Relaxed structures: CdGePSb

In CdGePSb, every Ge atom was replaced by Si, Sn or Pb. Each began in the structure of CdGePSb, and the atoms and the lattice relaxed within its symmetry.

CdSnPSb (R3m), held on the lattice of CdGePSb, relaxed in PBEsol (VASP):
{"group": "R3m", "cell": {"a": 4.15, "c": 21.573}, "sites": [["Cd", "3a", 0, 0, 0.4917], ["P", "3a", 0, 0, 0.3779], ["Sb", "3a", 0, 0, 0.8775], ["Sn", "3a", 0, 0, 0.0029]]}
